KScTi2O6 (Fm-3m)

KScTi2O6 was built from KLaHf2O6 (Fm-3m) by replacing Hf by Ti, then replacing La by Sc.

We optimised the atoms and lattice with plane-wave r2SCAN in our DFT code, keeping the symmetry. We then ran G0W0@PBE (VASP) on the result. For comparison we relaxed it with PBE (our DFT code) and the machine-learned potential MACE-MPA-0.

Computing times, on virtual CPUs of a shared Intel Xeon (Granite Rapids) server
Method | k-points | One run
r2SCAN (our DFT code) | 6×6×6 | 30 s on 1 CPU
r2SCAN (VASP) | 6×6×6 | not given
PBE (our DFT code) | 6×6×6 | 20 s on 1 CPU
mBJ (VASP) | 6×6×6 | not given
B3LYP (Quantum ESPRESSO) | 3×3×3 | not given
G0W0@PBE (VASP) | 3×3×3 | not given
MACE-MPA-0 | n/a | under 1 s on 1 CPU
One run is the wall time to compute the 10-atom cell from scratch, at fixed geometry with those k-points, plus any analysis of its bands, orbitals and charges, which differs between methods.

A machine-learned potential finds that this structure, once disturbed, distorts and gains at least 244 meV per atom. The G0W0@PBE gap is rough, as its k-mesh is coarse.

Band gap (eV): r2SCAN gives 1.52, G0W0@PBE gives 2.38, PBE gives 1.15
Formation energy (eV/atom): r2SCAN gives −2.940, PBE gives −2.650, MACE-MPA-0 gives −2.806
Volume per atom (Å³): r2SCAN gives 11.34, PBE gives 11.61, MACE-MPA-0 gives 11.52
Bulk modulus (GPa): PBE gives 178, MACE-MPA-0 gives 182
Harmonic-mean electron mass (m_e): r2SCAN gives 0.622, PBE gives 0.591
Harmonic-mean hole mass (m_e): r2SCAN gives 1.03

In r2SCAN the gap is direct; the valence edge is mainly O p; the conduction edge is mainly Sc d and Ti d. mBJ in the program VASP disagrees on the harmonic-mean electron mass, giving 0.882 m_e.

At 0 K, PBE finds it unstable, with imaginary vibration at the zone centre (down to 323i cm⁻¹).

The crystal is cubic (Fm-3m). Its primitive cell in POSCAR format:
KScTi2O6
1.0
0 3.8413 3.8413
3.8413 0 3.8413
3.8413 3.8413 0
O K Sc Ti
6 1 1 2
Direct
0.5 0.5 0
0 0 0.5
0 0.5 0.5
0.5 0 0
0.5 0 0.5
0 0.5 0
0 0 0
0.5 0.5 0.5
0.25 0.25 0.25
0.75 0.75 0.75

Ti has 6 O at 1.92 Å.